Relaxed structures: Cd5ZnS3Se3

One point defect at a time was put into Cd5ZnS3Se3: S-on-Se antisite (site 3 of 3); Cd vacancy (site 1 of 5); Cd vacancy (site 2 of 5). The perfect cell has 36 atoms. Its lattice was held, and the atoms relaxed.

A neutral S-on-Se antisite (site 3 of 3) in Cd5ZnS3Se3 (P3m1), 36-atom cell, relaxed in r2SCAN (VASP):
{"group": "P31m", "cell": {"a": 7.245, "c": 20.699}, "sites": [["Cd", "1a", 0, 0, 0.1682], ["Cd", "1a", 0, 0, 0.832], ["Cd", "2b", "1/3", "2/3", 0.1654], ["Cd", "2b", "1/3", "2/3", 0.8278], ["Cd", "3c", 0, 0.665, 0.3445], ["Cd", "3c", 0, 0.6675, 0.6654], ["Cd", "3c", 0, 0.6767, 0.0024], ["S", "1a", 0, 0, 0.9557], ["S", "3c", 0, 0.6662, 0.4678], ["S", "3c", 0, 0.6687, 0.1255], ["S", "3c", 0, 0.6689, 0.7883], ["Se", "1a", 0, 0, 0.2961], ["Se", "1a", 0, 0, 0.6159], ["Se", "2b", "1/3", "2/3", 0.2941], ["Se", "2b", "1/3", "2/3", 0.6165], ["Se", "2b", "1/3", "2/3", 0.956], ["Zn", "1a", 0, 0, 0.4974], ["Zn", "2b", "1/3", "2/3", 0.4977]]}

A neutral S-on-Se antisite (site 3 of 3) in Cd5ZnS3Se3 (P3m1), 36-atom cell, relaxed in PBEsol (Quantum ESPRESSO):
{"group": "P31m", "cell": {"a": 7.184, "c": 20.538}, "sites": [["Cd", "1a", 0, 0, 0.1681], ["Cd", "1a", 0, 0, 0.832], ["Cd", "2b", "1/3", "2/3", 0.1651], ["Cd", "2b", "1/3", "2/3", 0.8277], ["Cd", "3c", 0, 0.6648, 0.3446], ["Cd", "3c", 0, 0.6679, 0.6658], ["Cd", "3c", 0, 0.6769, 0.0025], ["S", "1a", 0, 0, 0.9556], ["S", "3c", 0, 0.6661, 0.4678], ["S", "3c", 0, 0.6688, 0.1254], ["S", "3c", 0, 0.669, 0.7885], ["Se", "1a", 0, 0, 0.296], ["Se", "1a", 0, 0, 0.6157], ["Se", "2b", "1/3", "2/3", 0.2938], ["Se", "2b", "1/3", "2/3", 0.6168], ["Se", "2b", "1/3", "2/3", 0.9559], ["Zn", "1a", 0, 0, 0.4967], ["Zn", "2b", "1/3", "2/3", 0.4976]]}

A neutral Cd vacancy (site 1 of 5) in Cd5ZnS3Se3 (P3m1), 36-atom cell, spin-polarized, relaxed in r2SCAN (VASP):
{"group": "P31m", "cell": {"a": 7.245, "c": 20.699}, "sites": [["Cd", "1a", 0, 0, 0.828], ["Cd", "2b", "1/3", "2/3", 0.1656], ["Cd", "2b", "1/3", "2/3", 0.8292], ["Cd", "3c", 0, 0.6657, 0.6643], ["Cd", "3c", 0, 0.6681, 0.0107], ["Cd", "3c", 0, 0.6847, 0.3421], ["S", "3c", 0, 0.666, 0.7872], ["S", "3c", 0, 0.668, 0.4663], ["S", "3c", 0, 0.6708, 0.1302], ["Se", "1a", 0, 0, 0.2818], ["Se", "1a", 0, 0, 0.6155], ["Se", "1a", 0, 0, 0.9561], ["Se", "2b", "1/3", "2/3", 0.2966], ["Se", "2b", "1/3", "2/3", 0.6143], ["Se", "2b", "1/3", "2/3", 0.9573], ["Zn", "1a", 0, 0, 0.4961], ["Zn", "2b", "1/3", "2/3", 0.4945]]}

A neutral Cd vacancy (site 1 of 5) in Cd5ZnS3Se3 (P3m1), 36-atom cell, spin-polarized, relaxed in PBEsol (Quantum ESPRESSO) (doubtful):
{"group": "P31m", "cell": {"a": 7.184, "c": 20.538}, "sites": [["Cd", "1a", 0, 0, 0.8285], ["Cd", "2b", "1/3", "2/3", 0.1632], ["Cd", "2b", "1/3", "2/3", 0.8296], ["Cd", "3c", 0, 0.6655, 0.6647], ["Cd", "3c", 0, 0.6681, 0.0121], ["Cd", "3c", 0, 0.6849, 0.3416], ["S", "3c", 0, 0.666, 0.7875], ["S", "3c", 0, 0.6682, 0.4658], ["S", "3c", 0, 0.676, 0.1315], ["Se", "1a", 0, 0, 0.2801], ["Se", "1a", 0, 0, 0.6156], ["Se", "1a", 0, 0, 0.9567], ["Se", "2b", "1/3", "2/3", 0.2953], ["Se", "2b", "1/3", "2/3", 0.6142], ["Se", "2b", "1/3", "2/3", 0.9579], ["Zn", "1a", 0, 0, 0.4959], ["Zn", "2b", "1/3", "2/3", 0.494]]}

A neutral Cd vacancy (site 2 of 5) in Cd5ZnS3Se3 (P3m1), 36-atom cell, spin-polarized, relaxed in r2SCAN (VASP):
{"group": "P31m", "cell": {"a": 7.245, "c": 20.699}, "sites": [["Cd", "1a", 0, 0, 0.3441], ["Cd", "1a", 0, 0, 0.6648], ["Cd", "2b", "1/3", "2/3", 0.0022], ["Cd", "2b", "1/3", "2/3", 0.3434], ["Cd", "2b", "1/3", "2/3", 0.6677], ["Cd", "3c", 0, 0.3207, 0.1617], ["Cd", "3c", 0, 0.3306, 0.8325], ["S", "1a", 0, 0, 0.1182], ["S", "1a", 0, 0, 0.4677], ["S", "1a", 0, 0, 0.7868], ["S", "2b", "1/3", "2/3", 0.126], ["S", "2b", "1/3", "2/3", 0.4671], ["S", "2b", "1/3", "2/3", 0.7902], ["Se", "3c", 0, 0.3048, 0.9596], ["Se", "3c", 0, 0.3329, 0.2932], ["Se", "3c", 0, 0.3352, 0.6164], ["Zn", "3c", 0, 0.3341, 0.4975]]}

A neutral Cd vacancy (site 2 of 5) in Cd5ZnS3Se3 (P3m1), 36-atom cell, spin-polarized, relaxed in PBEsol (Quantum ESPRESSO) (doubtful):
{"group": "P31m", "cell": {"a": 7.184, "c": 20.538}, "sites": [["Cd", "1a", 0, 0, 0.3438], ["Cd", "1a", 0, 0, 0.6657], ["Cd", "2b", "1/3", "2/3", 0.3431], ["Cd", "2b", "1/3", "2/3", 0.6697], ["Cd", "2b", "1/3", "2/3", 0.999], ["Cd", "3c", 0, 0.3218, 0.1601], ["Cd", "3c", 0, 0.3297, 0.8346], ["S", "1a", 0, 0, 0.1169], ["S", "1a", 0, 0, 0.4676], ["S", "1a", 0, 0, 0.7874], ["S", "2b", "1/3", "2/3", 0.1241], ["S", "2b", "1/3", "2/3", 0.4669], ["S", "2b", "1/3", "2/3", 0.7918], ["Se", "3c", 0, 0.2933, 0.9613], ["Se", "3c", 0, 0.3329, 0.2921], ["Se", "3c", 0, 0.3358, 0.6169], ["Zn", "3c", 0, 0.3342, 0.4973]]}
